Crystal record: BiScSeTe2 (R3m)

This crystal was derived from BiSbSeTe2 (R3m; itself made from Sb2Te3 by substitution) by replacing Sb by Sc.

How was it computed?
PBE+D3(BJ): plane-wave DFT (our DFT code), gave the structure
G0W0@PBE: many-body GW (VASP), at the PBE+D3(BJ) geometry
PET-MAD-S 1.6+D3(BJ): machine-learned potential, relaxed for itself

Computing times, on virtual CPUs of a shared Intel Xeon (Granite Rapids) server
Method | k-points | One run
PBE+D3(BJ) (our DFT code) | 6×6×6 | 42 s on 1 CPU
MS2 (VASP) | 6×6×6 | not given
HSE06 (our DFT code) | 4×4×4 | 1.7 min on 2 CPUs
G0W0@PBE (VASP) | 3×3×3 | not given
PET-MAD-S 1.6+D3(BJ) | n/a | under 1 s on 1 CPU
One run is the wall time to compute the 5-atom cell from scratch, at fixed geometry with those k-points, plus any analysis of its bands, orbitals and charges, which differs between methods.

The G0W0@PBE k-mesh misses a band edge, which was reached by a step of 0.42 eV along the PBE+D3(BJ) bands. Spin-orbit coupling is left out of the properties listed below, though the crystal holds Bi and Te.

Where are the atoms?
Trigonal, R3m (No. 160, hexagonal axes), with a = 4.108 Å, c = 29.544 Å
Se 3a (0, 0, 0.0098)
Sc 3a (0, 0, 0.3940)
Te 3a (0, 0, 0.2097), 3a (0, 0, 0.7821)
Bi 3a (0, 0, 0.6045)

What does the calculation predict?
Property | Method and value
Band gap (eV) | PBE+D3(BJ) gives 0.32, G0W0@PBE gives 0.90
Formation energy (eV/atom) | PBE+D3(BJ) gives −0.822, PET-MAD-S 1.6+D3(BJ) gives −0.974
Volume per atom (Å³) | PBE+D3(BJ) gives 28.78, PET-MAD-S 1.6+D3(BJ) gives 29.57
Bulk modulus (GPa) | PBE+D3(BJ) gives 41, PET-MAD-S 1.6+D3(BJ) gives 38
Harmonic-mean electron mass (m_e) | PBE+D3(BJ) gives 0.629
Harmonic-mean hole mass (m_e) | PBE+D3(BJ) gives 0.15

In PBE+D3(BJ) the gap is indirect; the valence edge is mainly Te p; the conduction edge is mainly Sc d.

What is known of its stability?
At 0 K, PBE+D3(BJ) finds no imaginary vibration at the zone centre.